Relaxed structures: GaAl3N4

In GaAl3N4, a fraction x of the Ga atoms was replaced by B. Every composition used one cell of 16 atoms with 2 of these sites, and the atoms and the lattice relaxed.

GaAl3N4 (Pm), relaxed in PBEsol (VASP):
{"group": "Pm", "cell": {"a": 5.417, "b": 3.13, "c": 10.085, "beta": 90.0}, "sites": [["Al", "1a", 0.1667, 0, 0.7514], ["Al", "1a", 0.8325, 0, 0.9993], ["Al", "1b", 0.3332, 0.5, 0.5023], ["Al", "1b", 0.3341, 0.5, 0.9979], ["Al", "1b", 0.6659, 0.5, 0.2479], ["Al", "1b", 0.6667, 0.5, 0.7523], ["Ga", "1a", 0.1682, 0, 0.2485], ["Ga", "1a", 0.8327, 0, 0.5004], ["N", "1a", 0.1674, 0, 0.0544], ["N", "1a", 0.1722, 0, 0.5623], ["N", "1a", 0.8271, 0, 0.3061], ["N", "1a", 0.8333, 0, 0.8106], ["N", "1b", 0.3332, 0.5, 0.8098], ["N", "1b", 0.34, 0.5, 0.3135], ["N", "1b", 0.6608, 0.5, 0.5645], ["N", "1b", 0.6661, 0.5, 0.0588]]}

BAl3N4 (Pm), unstable to distortion according to a learned potential, relaxed in PBEsol (VASP):
{"group": "Pm", "cell": {"a": 5.204, "b": 2.987, "c": 9.563, "beta": 90.19}, "sites": [["Al", "1a", 0.1603, 0, 0.2518], ["Al", "1a", 0.8293, 0, 0.9946], ["Al", "1b", 0.3231, 0.5, 0.5101], ["Al", "1b", 0.3288, 0.5, 0.9842], ["Al", "1b", 0.6689, 0.5, 0.2601], ["Al", "1b", 0.6762, 0.5, 0.7358], ["B", "1a", 0.1561, 0, 0.7526], ["B", "1a", 0.8612, 0, 0.5143], ["N", "1a", 0.1357, 0, 0.4477], ["N", "1a", 0.1554, 0, 0.9162], ["N", "1a", 0.8291, 0, 0.1891], ["N", "1a", 0.876, 0, 0.6787], ["N", "1b", 0.3082, 0.5, 0.7037], ["N", "1b", 0.3331, 0.5, 0.1872], ["N", "1b", 0.6661, 0.5, 0.9305], ["N", "1b", 0.6924, 0.5, 0.4634]]}
